BaAuZnGe2 (I4mm)

This crystal was derived from BaAuAlGe2 (I4mm) by replacing Al by Zn.

We optimised the atoms and lattice with plane-wave r2SCAN, keeping the symmetry. For comparison we relaxed it with the hybrid HSE06.

Computing times, on virtual CPUs of a shared AMD EPYC server
Method | k-points | One run
r2SCAN | 9×9×9 | 82 s on 1 CPU
r2SCAN+SOC | 9×9×9 | 1.7 min on 2 CPUs
HSE06 | 7×7×7 | 86 s on 4 CPUs
HSEsol+SOC | 7×7×7 | 2.7 min on 16 CPUs
One run is the wall time to compute the 5-atom cell from scratch, at fixed geometry with those k-points, plus any analysis of its bands, orbitals and charges, which differs between methods.

The plasma energy is the unscreened one, from the bands' slopes on the Fermi surface, which was sampled on a fine grid of its own, and not on the k-mesh. It is not the plasmon's energy, which is shifted by transitions between bands. Among metals that have been measured, Drude fits to optical data mostly come within 10% of such values for simple and noble metals. They are up to about 40% lower for transition metals and their compounds, and lower still for strongly correlated ones. The mean over directions is a root mean square. Spin-orbit coupling can matter with Au: in tests on metals with 5d elements, it lowered the plasma energy by 5% typically and 17% at most. The resistivity is only the part that phonons cause in a perfect, ordered crystal, by the Boltzmann equation with harmonic phonons and no thermal expansion. In tests, half of 74 compounds measured 1.1 to 2 times r2SCAN's value, or 1.2 to 2.1 times PBEsol's, in part from their defects. A quarter measured more, carbides often several times as much, and a few about a third less than was computed. Spin-orbit coupling is left out, and can matter with Au: in tests with Ta, W, Re, Ir and Pt, leaving it out put the resistivity 4 to 36% low. The mean over directions is the inverse of the mean conductivity, and is near a polycrystal's value. HSE06 tends to make a metal's bands too wide and its moments too large, so a GGA is often nearer to measurement.

The crystal is tetragonal (I4mm). Its primitive cell in POSCAR format:
BaAuZnGe2
1.0
-4.5868 0 0
0 4.5868 0
2.2934 -2.2934 -5.3446
Zn Ge Ba Au
1 2 1 1
Direct
0.3794 0.3794 0.7587
0.7502 0.2502 0.5005
0.2502 0.7502 0.5005
0.9968 0.9968 0.9936
0.6281 0.6281 0.2563

Formation energy (eV/atom): r2SCAN gives −0.444, HSE06 gives −0.410
Volume per atom (Å³): r2SCAN gives 22.49, HSE06 gives 22.68
Resistivity from phonons at 300 K (mean over directions), in μΩ cm: r2SCAN gives 29.7
Drude plasma energy (mean over directions), in eV: r2SCAN gives 4.32

It has no band gap in r2SCAN. It has none in HSE06 or HSEsol+SOC either.

At 0 K, r2SCAN finds no imaginary vibration in a supercell of 135 atoms.